Relaxed structures: CsTlSnF6

One point defect at a time was put into CsTlSnF6: F vacancy (1-fold site); F interstitial; O interstitial. The perfect cell has 27 atoms. Its lattice was held, and the atoms relaxed.

A neutral F vacancy (1-fold site) in CsTlSnF6 (P3m1), 27-atom cell, spin-polarized, relaxed in PBE:
26
Lattice="-3.1698 -5.4902 5.5947 6.3395 0 5.5947 -3.1698 5.4902 5.5947" pbc="T T T"
F -1.307 0.76 4.104
F 0.076 -1.754 4.421
F 1.537 0.706 4.449
Sn -0.051 -0.026 5.432
F -3.067 -3.756 6.263
F 4.824 -0.639 6.375
F -1.828 4.65 6.432
F -1.616 -0.758 6.45
F -0.112 1.691 6.487
F 1.248 -0.802 6.757
Cs -3.054 1.967 7.526
Cs -0.188 -3.602 7.598
Cs 3.052 1.695 7.579
F 1.855 -4.556 9.618
F -4.797 0.6 9.675
F 3.028 3.799 9.791
Tl 2.997 -1.801 9.882
F -1.083 0.658 9.939
Tl -0.082 3.597 10.225
Tl -3.061 -1.705 10.26
F 1.779 0.652 10.514
F 0.332 -1.848 10.588
Sn 0.034 0.03 11.492
F -1.775 -0.719 12.274
F -0.175 1.969 12.278
Sn -0.009 0.023 16.405

A neutral F interstitial in CsTlSnF6 (P3m1), 27-atom cell, spin-polarized, relaxed in PBE:
28
Lattice="-3.1698 -5.4902 5.5947 6.3395 0 5.5947 -3.1698 5.4902 5.5947" pbc="T T T"
F -0.314 -1.769 3.956
F 1.766 0.198 4.289
F -1.039 0.98 4.326
Sn 0.1 -0.338 5.284
F 1.337 -1.642 6.225
F -1.464 -1.004 6.34
F -3.157 -3.751 6.472
F 4.551 -0.475 6.456
F 0.491 1.056 6.64
F -2.115 4.575 6.83
Cs -0.292 -3.67 7.742
Cs -2.881 1.416 7.667
Cs 3.331 2.022 7.75
F 0.489 3.602 8.029
F 1.955 -4.572 9.709
F -0.699 1.31 9.666
Tl 3.29 -2.048 9.762
F 1.926 0.294 9.852
F -0.253 -1.567 10.071
F -4.749 0.486 10.082
F 2.862 3.738 10.138
Tl 0.184 3.67 10.219
Sn 0.277 0.135 10.974
Tl -3.07 -1.894 11.162
F 0.781 1.874 11.898
F -1.408 0.059 12.018
F 1.347 -0.861 12.315
Sn -0.076 0.008 16.67

A neutral O interstitial in CsTlSnF6 (P3m1), 27-atom cell, relaxed in PBE:
28
Lattice="-3.1698 -5.4902 5.5947 6.3395 0 5.5947 -3.1698 5.4902 5.5947" pbc="T T T"
F 1.363 0.298 4.032
F -1.425 1.027 4.495
F -0.471 -1.722 4.774
Sn 0.011 0.086 5.485
Tl -3.283 -1.795 5.91
F -1.829 3.869 5.973
F 0.564 1.958 6.128
F -2.453 -4.37 6.328
F 4.977 -0.864 6.473
F 1.459 -0.733 6.599
F -1.291 -0.148 6.966
Cs -0.02 -3.462 7.746
Cs -3.55 2.004 7.713
Cs 3.293 1.488 7.753
O -3.262 -2.436 8.155
F -4.789 0.088 9.501
F 2.536 3.74 9.564
F -1.364 1.197 9.683
F -0.606 -1.56 9.838
F 1.897 -4.477 9.947
Tl -3.196 -1.889 10.052
Tl -0.148 3.646 10.107
F 1.39 0.584 10.228
Sn -0.369 0.06 10.98
F -2.27 -0.522 11.643
F -0.339 1.632 12.206
F 0.482 -1.08 12.343
Sn 0.012 -0.278 16.326
